Relaxed structures: In2SeS

In In2SeS, one S atom in 8 (site 2 of 2) was replaced by As or Sb. All runs used one cell of 32 atoms, in which the atoms and the lattice relaxed.

In2SeS (Pm), relaxed in r2SCAN+D3(BJ) (VASP):
{"group": "Pm", "cell": {"a": 6.829, "b": 3.949, "c": 8.634, "beta": 105.79}, "sites": [["In", "1a", 0.1109, 0, 0.3366], ["In", "1a", 0.9955, 0, 0.001], ["In", "1b", 0.5013, 0.5, 0.9997], ["In", "1b", 0.6169, 0.5, 0.3357], ["S", "1a", 0.6184, 0, 0.8638], ["S", "1a", 0.8265, 0, 0.4724], ["Se", "1b", 0.1107, 0.5, 0.8444], ["Se", "1b", 0.3352, 0.5, 0.4925]]}

In2SeS (Pm), relaxed in PBE+D3(BJ) (Quantum ESPRESSO):
{"group": "Pm", "cell": {"a": 6.843, "b": 3.958, "c": 8.501, "beta": 106.07}, "sites": [["In", "1a", 0.112, 0, 0.3397], ["In", "1a", 0.9945, 0, 0.9982], ["In", "1b", 0.5001, 0.5, 0.9966], ["In", "1b", 0.6182, 0.5, 0.3386], ["S", "1a", 0.6159, 0, 0.8566], ["S", "1a", 0.8289, 0, 0.4797], ["Se", "1b", 0.1078, 0.5, 0.8363], ["Se", "1b", 0.338, 0.5, 0.5004]]}

As substituting for S (site 2 of 2) in In2SeS (Pm), 1 in 8, relaxed in r2SCAN+D3(BJ) (VASP):
32
Lattice="4.4927 0 8.1645 -6.8882 7.9575 0.0234 -6.8882 -7.9575 0.0234" pbc="T T T"
In -10.341 -2.009 0.055
In -6.899 0 0.051
In -10.341 2.009 0.055
In -3.411 -1.98 2.728
In -3.411 1.98 2.728
In -6.939 -3.946 2.768
In -0.047 0 2.78
In -6.939 3.946 2.768
In -10.32 -1.976 2.878
In -6.93 0 2.856
In -10.32 1.976 2.878
S -2.311 -3.943 3.864
S -2.323 0 3.87
S -2.311 3.943 3.864
Se -5.801 -5.935 4.036
Se -5.686 -2.008 4.035
Se -5.686 2.008 4.035
Se -5.801 5.935 4.036
As -9.188 0 4.115
Se -8.165 -1.972 6.915
Se -1.278 -1.979 6.871
Se -8.165 1.972 6.915
Se -1.278 1.979 6.871
S -4.717 -3.966 7.043
S 2.189 0 6.994
S -4.717 3.966 7.043
S -4.713 0 7.145
In -2.442 -3.968 8.147
In 1.058 -1.987 8.109
In 1.058 1.987 8.109
In -2.442 3.968 8.147
In 4.432 0 8.162

As substituting for S (site 2 of 2) in In2SeS (Pm), 1 in 8, relaxed in PBE+D3(BJ) (Quantum ESPRESSO):
32
Lattice="4.5041 0 8.0425 -6.9022 7.974 0.0211 -6.9022 -7.974 0.0211" pbc="T T T"
In -6.917 0 0.022
In -6.954 -3.954 2.741
In -3.418 -1.985 2.707
In -3.418 1.985 2.707
In -6.954 3.954 2.741
In -6.952 0 2.829
In -0.047 0 2.774
In -10.336 -1.974 2.857
In -10.336 1.974 2.857
S -2.316 -3.953 3.858
S -2.333 0 3.87
S -2.316 3.953 3.858
Se -5.81 -5.943 4.034
Se -5.699 -2.011 4.027
Se -5.699 2.011 4.027
Se -5.81 5.943 4.034
As -9.203 0 4.14
Se -8.181 -1.965 6.749
Se -1.276 -1.982 6.703
Se -8.181 1.965 6.749
Se -1.276 1.982 6.703
S 2.202 0 6.835
S -4.724 -3.973 6.878
S -4.724 3.973 6.878
S -4.721 0 6.971
In -2.443 -3.978 7.993
In 1.064 -1.992 7.961
In 4.44 0 8.036
In 1.064 1.992 7.961
In -2.443 3.978 7.993
In -5.856 -2.01 8.073
In -5.856 2.01 8.073

Sb substituting for S (site 2 of 2) in In2SeS (Pm), 1 in 8, relaxed in r2SCAN+D3(BJ) (VASP):
32
Lattice="4.5115 0 8.2135 -6.9198 7.9902 0.0254 -6.9198 -7.9902 0.0254" pbc="T T T"
In -6.911 0 0.048
In -0.069 0 0.039
In -10.383 -2.025 0.058
In -10.383 2.025 0.058
In -3.41 -1.98 2.72
In -3.41 1.98 2.72
In -6.988 -3.94 2.769
In -6.867 0 2.85
In -0.052 0 2.817
In -6.988 3.94 2.769
In -10.422 -2.069 2.879
In -10.422 2.069 2.879
S -2.322 -3.932 3.875
S -2.34 0 3.878
S -2.322 3.932 3.875
Se -5.865 -5.933 4.046
Se -5.675 -2.034 4.038
Se -5.675 2.034 4.038
Se -5.865 5.933 4.046
Sb -9.231 0 4.269
Se -1.28 -1.99 6.912
Se -1.28 1.99 6.912
Se -8.212 -1.972 6.993
Se -8.212 1.972 6.993
S -4.738 -3.981 7.087
S 2.205 0 7.056
S -4.738 3.981 7.087
S -4.731 0 7.227
In 1.061 -2.001 8.149
In 1.061 2.001 8.149
In -2.461 -3.97 8.194
In -2.461 3.97 8.194

Sb substituting for S (site 2 of 2) in In2SeS (Pm), 1 in 8, relaxed in PBE+D3(BJ) (Quantum ESPRESSO):
32
Lattice="4.5274 0 8.0911 -6.9341 8.0064 0.0195 -6.9341 -8.0064 0.0195" pbc="T T T"
In -0.071 0 0.045
In -7.003 -3.946 2.742
In -3.419 -1.985 2.7
In -3.419 1.985 2.7
In -7.003 3.946 2.742
In -10.441 -2.071 2.841
In -6.89 0 2.82
In -0.054 0 2.823
In -10.441 2.071 2.841
S -2.329 -3.943 3.868
S -2.354 0 3.882
S -2.329 3.943 3.868
Se -5.872 -5.938 4.043
Se -5.692 -2.035 4.033
Se -5.692 2.035 4.033
Se -5.872 5.938 4.043
Sb -9.256 0 4.263
Se -1.271 -1.995 6.739
Se -1.271 1.995 6.739
Se -8.226 -1.962 6.82
Se -8.226 1.962 6.82
S -4.735 -3.991 6.914
S 2.227 0 6.897
S -4.735 3.991 6.914
S -4.728 0 7.043
In -2.455 -3.981 8.038
In 1.073 -2.006 8
In 1.073 2.006 8
In -2.455 3.981 8.038
In -5.871 -2.026 8.109
In -2.396 0 8.107
In -5.871 2.026 8.109
